Relaxed structures: Lu2Zn17

In Lu2Zn17, one Zn atom in 34 (10-fold site) was replaced by Al, Ga or Cd. All runs used one cell of 38 atoms, in which the atoms and the lattice relaxed.

Lu2Zn17 (R-3m), relaxed in PBEsol:
{"group": "R-3m", "cell": {"a": 8.738, "c": 12.871}, "sites": [["Lu", "6c", 0, 0, 0.3352], ["Zn", "6c", 0, 0, 0.1003], ["Zn", "9d", 0, 0.5, 0.5], ["Zn", "18f", 0, 0.2992, 0], ["Zn", "18h", 0.0097, 0.5048, 0.1521]]}

Al substituting for Zn (10-fold site) in Lu2Zn17 (R-3m), 1 in 34, relaxed in PBEsol:
{"group": "C2/m", "cell": {"a": 15.14, "b": 8.757, "c": 9.96, "beta": 120.42}, "sites": [["Al", "2a", 0, 0, 0], ["Lu", "4i", 0.0824, 0, 0.749], ["Lu", "4i", 0.0828, 0.5, 0.2477], ["Zn", "2d", 0, 0.5, 0.5], ["Zn", "4e", 0.25, 0.25, 0], ["Zn", "4f", 0.25, 0.25, 0.5], ["Zn", "4i", 0.1697, 0, 0.5236], ["Zn", "4i", 0.1701, 0.5, 0.0224], ["Zn", "4i", 0.1997, 0.5, 0.5991], ["Zn", "4i", 0.201, 0, 0.1006], ["Zn", "8j", 0.0736, 0.2599, 0.9783], ["Zn", "8j", 0.0738, 0.2425, 0.4791], ["Zn", "8j", 0.1002, 0.3505, 0.7498], ["Zn", "8j", 0.1007, 0.1507, 0.2522], ["Zn", "8j", 0.2498, 0.2011, 0.7502]]}

Ga substituting for Zn (10-fold site) in Lu2Zn17 (R-3m), 1 in 34, relaxed in PBEsol:
{"group": "C2/m", "cell": {"a": 15.145, "b": 8.756, "c": 9.957, "beta": 120.41}, "sites": [["Ga", "2d", 0, 0.5, 0.5], ["Lu", "4i", 0.0826, 0.5, 0.2484], ["Lu", "4i", 0.0831, 0, 0.7477], ["Zn", "2a", 0, 0, 0], ["Zn", "4e", 0.25, 0.25, 0], ["Zn", "4f", 0.25, 0.25, 0.5], ["Zn", "4i", 0.1696, 0.5, 0.023], ["Zn", "4i", 0.1724, 0, 0.5246], ["Zn", "4i", 0.1998, 0, 0.0991], ["Zn", "4i", 0.2021, 0.5, 0.6017], ["Zn", "8j", 0.0738, 0.2378, 0.4794], ["Zn", "8j", 0.0739, 0.2578, 0.9796], ["Zn", "8j", 0.0991, 0.1498, 0.25], ["Zn", "8j", 0.1004, 0.3485, 0.7519], ["Zn", "8j", 0.2495, 0.2974, 0.2496]]}

Cd substituting for Zn (10-fold site) in Lu2Zn17 (R-3m), 1 in 34, relaxed in PBEsol:
{"group": "C2/m", "cell": {"a": 15.183, "b": 8.796, "c": 9.996, "beta": 120.32}, "sites": [["Cd", "2a", 0, 0, 0], ["Lu", "4i", 0.083, 0, 0.7456], ["Lu", "4i", 0.0841, 0.5, 0.249], ["Zn", "2d", 0, 0.5, 0.5], ["Zn", "4e", 0.25, 0.25, 0], ["Zn", "4f", 0.25, 0.25, 0.5], ["Zn", "4i", 0.1697, 0, 0.5237], ["Zn", "4i", 0.1753, 0.5, 0.0279], ["Zn", "4i", 0.1997, 0.5, 0.5994], ["Zn", "4i", 0.2052, 0, 0.1019], ["Zn", "8j", 0.0739, 0.2676, 0.979], ["Zn", "8j", 0.0742, 0.2427, 0.4809], ["Zn", "8j", 0.0993, 0.3507, 0.7498], ["Zn", "8j", 0.1006, 0.1543, 0.2562], ["Zn", "8j", 0.2497, 0.2042, 0.7495]]}
